Relaxed structures: GeSSe

The amount of In in GeSSe was varied, by putting it in place of one Ge atom (next to 6 Se) in cells of 72, 42 and 24 atoms. In each cell the atoms and the lattice relaxed.

GeSSe (P-3m1), relaxed in r2SCAN+D3(BJ) (our DFT code):
{"group": "P-3m1", "cell": {"a": 3.5, "c": 12.027}, "sites": [["Ge", "1a", 0, 0, 0], ["Ge", "1b", 0, 0, 0.5], ["S", "2d", "1/3", "2/3", 0.6128], ["Se", "2d", "1/3", "2/3", 0.1258]]}

GeSSe (P-3m1), relaxed in LDA (GPAW):
{"group": "P-3m1", "cell": {"a": 3.461, "c": 11.626}, "sites": [["Ge", "1a", 0, 0, 0], ["Ge", "1b", 0, 0, 0.5], ["S", "2d", "1/3", "2/3", 0.6177], ["Se", "2d", "1/3", "2/3", 0.1317]]}

In substituting for Ge (next to 6 Se) in GeSSe (P-3m1), 4.17% In, relaxed in r2SCAN+D3(BJ) (our DFT code):
{"group": "P-31m", "cell": {"a": 12.147, "c": 12.073}, "sites": [["Ge", "1b", 0, 0, 0.5], ["Ge", "2c", "1/3", "2/3", 0], ["Ge", "2d", "1/3", "2/3", 0.5], ["Ge", "3f", 0, 0.5, 0], ["Ge", "3g", 0, 0.5, 0.5], ["Ge", "6i", 0.1669, 0.3338, 0], ["Ge", "6j", 0.1669, 0.3338, 0.5], ["In", "1a", 0, 0, 0], ["S", "6k", 0, 0.1666, 0.6123], ["S", "6k", 0, 0.3341, 0.3881], ["S", "12l", 0.1671, 0.5002, 0.6125], ["Se", "6k", 0, 0.1777, 0.1301], ["Se", "6k", 0, 0.3338, 0.8742], ["Se", "12l", 0.1674, 0.5016, 0.1251]]}

In substituting for Ge (next to 6 Se) in GeSSe (P-3m1), 4.17% In, relaxed in PBE+D3(BJ) (our DFT code):
{"group": "P-31m", "cell": {"a": 12.153, "c": 11.803}, "sites": [["Ge", "1b", 0, 0, 0.5], ["Ge", "2c", "1/3", "2/3", 0], ["Ge", "2d", "1/3", "2/3", 0.5], ["Ge", "3f", 0, 0.5, 0], ["Ge", "3g", 0, 0.5, 0.5], ["Ge", "6i", 0.167, 0.334, 0], ["Ge", "6j", 0.1669, 0.3339, 0.5], ["In", "1a", 0, 0, 0], ["S", "6k", 0, 0.1667, 0.6165], ["S", "6k", 0, 0.3343, 0.384], ["S", "12l", 0.167, 0.5001, 0.6166], ["Se", "6k", 0, 0.1775, 0.1356], ["Se", "6k", 0, 0.3339, 0.8689], ["Se", "12l", 0.1675, 0.5016, 0.1305]]}

In substituting for Ge (next to 6 Se) in GeSSe (P-3m1), 4.17% In, relaxed in LDA (CP2K):
{"group": "P-31m", "cell": {"a": 12.02, "c": 11.638}, "sites": [["Ge", "1b", 0, 0, 0.5], ["Ge", "2c", "1/3", "2/3", 0], ["Ge", "2d", "1/3", "2/3", 0.5], ["Ge", "3f", 0, 0.5, 0], ["Ge", "3g", 0, 0.5, 0.5], ["Ge", "6i", 0.167, 0.334, 0], ["Ge", "6j", 0.167, 0.3339, 0.5], ["In", "1a", 0, 0, 0], ["S", "6k", 0, 0.1667, 0.617], ["S", "6k", 0, 0.3344, 0.3836], ["S", "12l", 0.167, 0.5002, 0.6171], ["Se", "6k", 0, 0.1777, 0.1359], ["Se", "6k", 0, 0.3339, 0.8687], ["Se", "12l", 0.1675, 0.5015, 0.1307]]}

In substituting for Ge (next to 6 Se) in GeSSe (P-3m1), 7.14% In, relaxed in r2SCAN+D3(BJ) (our DFT code):
{"group": "P-3", "cell": {"a": 9.285, "c": 12.105}, "sites": [["Ge", "1b", 0, 0, 0.5], ["Ge", "6g", 0.1408, 0.4285, 0.9995], ["Ge", "6g", 0.1429, 0.429, 0.5005], ["In", "1a", 0, 0, 0], ["S", "2d", "1/3", "2/3", 0.6128], ["S", "6g", 0.0476, 0.8096, 0.612], ["S", "6g", 0.096, 0.6186, 0.3884], ["Se", "2d", "1/3", "2/3", 0.1235], ["Se", "6g", 0.0517, 0.7977, 0.1302], ["Se", "6g", 0.0975, 0.6228, 0.8744]]}

In substituting for Ge (next to 6 Se) in GeSSe (P-3m1), 7.14% In, relaxed in PBE+D3(BJ) (our DFT code):
{"group": "P-3", "cell": {"a": 9.287, "c": 11.833}, "sites": [["Ge", "1b", 0, 0, 0.5], ["Ge", "6g", 0.1407, 0.4287, 0.9993], ["Ge", "6g", 0.1429, 0.4291, 0.5008], ["In", "1a", 0, 0, 0], ["S", "2d", "1/3", "2/3", 0.6174], ["S", "6g", 0.0475, 0.8096, 0.6162], ["S", "6g", 0.0963, 0.6184, 0.3844], ["Se", "2d", "1/3", "2/3", 0.1289], ["Se", "6g", 0.0522, 0.7982, 0.1357], ["Se", "6g", 0.0974, 0.6225, 0.869]]}

In substituting for Ge (next to 6 Se) in GeSSe (P-3m1), 7.14% In, relaxed in LDA (CP2K):
{"group": "P-3", "cell": {"a": 9.186, "c": 11.666}, "sites": [["Ge", "1b", 0, 0, 0.5], ["Ge", "6g", 0.1408, 0.4288, 0.9992], ["Ge", "6g", 0.1429, 0.4292, 0.5009], ["In", "1a", 0, 0, 0], ["S", "2d", "1/3", "2/3", 0.618], ["S", "6g", 0.0475, 0.8096, 0.6167], ["S", "6g", 0.0964, 0.6184, 0.3839], ["Se", "2d", "1/3", "2/3", 0.1292], ["Se", "6g", 0.0523, 0.798, 0.136], ["Se", "6g", 0.0972, 0.6222, 0.8688]]}

In substituting for Ge (next to 6 Se) in GeSSe (P-3m1), 12.5% In, relaxed in r2SCAN+D3(BJ) (our DFT code):
{"group": "P-3m1", "cell": {"a": 7.032, "c": 12.137}, "sites": [["Ge", "1b", 0, 0, 0.5], ["Ge", "3e", 0, 0.5, 0], ["Ge", "3f", 0, 0.5, 0.5], ["In", "1a", 0, 0, 0], ["S", "2d", "1/3", "2/3", 0.3894], ["S", "6i", 0.1662, 0.3325, 0.6118], ["Se", "2d", "1/3", "2/3", 0.8745], ["Se", "6i", 0.1748, 0.3495, 0.1298]]}

In substituting for Ge (next to 6 Se) in GeSSe (P-3m1), 12.5% In, relaxed in PBE+D3(BJ) (our DFT code):
{"group": "P-3m1", "cell": {"a": 7.038, "c": 11.849}, "sites": [["Ge", "1b", 0, 0, 0.5], ["Ge", "3e", 0, 0.5, 0], ["Ge", "3f", 0, 0.5, 0.5], ["In", "1a", 0, 0, 0], ["S", "2d", "1/3", "2/3", 0.3855], ["S", "6i", 0.1661, 0.3321, 0.6161], ["Se", "2d", "1/3", "2/3", 0.8694], ["Se", "6i", 0.1747, 0.3495, 0.1352]]}

In substituting for Ge (next to 6 Se) in GeSSe (P-3m1), 12.5% In, relaxed in LDA (GPAW):
{"group": "P-3m1", "cell": {"a": 6.955, "c": 11.666}, "sites": [["Ge", "1b", 0, 0, 0.5], ["Ge", "3e", 0, 0.5, 0], ["Ge", "3f", 0, 0.5, 0.5], ["In", "1a", 0, 0, 0], ["S", "2d", "1/3", "2/3", 0.3844], ["S", "6i", 0.166, 0.3321, 0.6172], ["Se", "2d", "1/3", "2/3", 0.8686], ["Se", "6i", 0.1746, 0.3492, 0.1359]]}
